Relaxed structures: Ga2Al3P3As2

One point defect at a time was put into Ga2Al3P3As2: Ga vacancy (next to 2 As and 2 P); As-on-Ga antisite (next to 2 As and 2 P). The perfect cell has 30 atoms. Its lattice was held, and the atoms relaxed.

A neutral Ga vacancy (next to 2 As and 2 P) in Ga2Al3P3As2 (Cm), 30-atom cell, spin-polarized, relaxed in PBEsol (VASP):
29
Lattice="6.4972 -5.8827 -0.0016 6.4972 5.8827 -0.0016 -4.7273 0 8.3522" pbc="T T T"
Ga 0.047 0 0.008
Ga 6.59 -1.904 0.061
Ga 6.59 1.904 0.061
P 7.117 -3.927 1.233
P 7.117 3.927 1.233
P 7.037 0 1.397
Al 9.367 0 1.741
Al 2.962 -1.91 1.788
Al 2.962 1.91 1.788
P 3.523 -3.923 2.944
P 3.523 3.923 2.944
P 3.69 0 3.003
Ga 5.875 -3.865 3.243
Ga 5.875 3.865 3.243
As 6.435 -1.776 4.422
As 6.435 1.776 4.422
As 0.004 0 4.551
Al 2.354 -3.937 5.021
Al 2.444 0 5
Al 2.354 3.937 5.021
P 2.923 -1.962 6.274
P 9.439 0 6.267
P 2.923 1.962 6.274
Al 5.279 -1.955 6.601
Al 5.279 1.955 6.601
Al -1.215 0 6.686
As -0.567 -1.975 7.97
As 5.882 0 7.954
As -0.567 1.975 7.97

A neutral As-on-Ga antisite (next to 2 As and 2 P) in Ga2Al3P3As2 (Cm), 30-atom cell, relaxed in PBEsol (VASP):
30
Lattice="6.4972 -5.8827 -0.0016 6.4972 5.8827 -0.0016 -4.7273 0 8.3522" pbc="T T T"
Ga 0.082 0 0.006
P 7.221 0 1.105
P 7.089 -3.909 1.217
P 7.089 3.909 1.217
Al 2.89 -1.969 1.747
Al 9.472 0 1.732
Al 2.89 1.969 1.747
P 3.54 -3.919 2.937
P 3.324 0 2.949
P 3.54 3.919 2.937
Ga 5.881 -3.926 3.237
As 5.859 0 3.209
Ga 5.881 3.926 3.237
As 6.539 -2.018 4.608
As -0.04 0 4.572
As 6.539 2.018 4.608
Al 2.449 -3.927 5.032
Al 2.449 3.927 5.032
Al 2.353 0 5.063
P 2.953 -1.962 6.259
P 9.441 0 6.27
P 2.953 1.962 6.259
Al 5.271 -1.954 6.701
Al -1.245 0 6.688
Al 5.271 1.954 6.701
As -0.597 -1.953 7.985
As 5.95 0 7.97
As -0.597 1.953 7.985
Ga 1.825 -1.969 8.331
Ga 1.825 1.969 8.331
